Relaxed structures: Na6Cl5I

One point defect at a time was put into Na6Cl5I: Na vacancy (site 1 of 4); Li interstitial. The perfect cell has 24 atoms. Its lattice was held, and the atoms relaxed.

A neutral Na vacancy (site 1 of 4) in Na6Cl5I (Cmmm), 24-atom cell, spin-polarized, relaxed in PBEsol (GPAW):
{"group": "C2/m", "cell": {"a": 11.58, "b": 11.567, "c": 9.055, "beta": 108.65}, "sites": [["Cl", "4i", 0.0814, 0.5, 0.3312], ["Cl", "4i", 0.091, 0, 0.3566], ["Cl", "4i", 0.2326, 0.5, 0.9995], ["Cl", "8j", 0.1676, 0.2514, 0.6718], ["I", "4g", 0, 0.2103, 0], ["Na", "2b", 0, 0.5, 0], ["Na", "4e", 0.25, 0.25, 0], ["Na", "4i", 0.1629, 0, 0.6773], ["Na", "4i", 0.1719, 0.5, 0.6702], ["Na", "8j", 0.0896, 0.2479, 0.3569]]}

A neutral Li interstitial in Na6Cl5I (Cmmm), 24-atom cell, relaxed in PBEsol (GPAW):
25
Lattice="5.7901 0 5.7834 -5.7901 0 5.7834 2.8951 -8.5796 0" pbc="T T T"
Na 2.774 -5.414 2.733
I 2.906 -8.528 2.94
Cl 0.013 -5.756 2.942
Cl 2.874 -2.805 2.872
Na -0.032 -3.045 2.954
Li 4.447 -7.016 4.549
Cl 5.719 -8.5 5.742
Cl 2.983 -5.723 5.741
Na -2.917 -2.864 5.711
Cl -2.957 -0.044 5.672
Na 8.645 -8.526 5.774
Na 0.034 -5.811 5.773
Cl -2.811 -5.686 5.763
Cl 0.007 -3.045 5.815
Na 2.901 -2.841 5.756
Cl 5.774 -2.75 5.841
Na -0.258 -0.397 5.841
Na 6.08 -5.417 6.041
Na -2.859 -0.16 8.367
Cl 2.903 -2.804 8.633
Na 2.87 -0.001 8.605
I 2.886 -8.546 8.669
Na 2.944 -5.505 8.672
Na -0.004 -3.071 8.727
Cl -0.072 -5.841 8.789
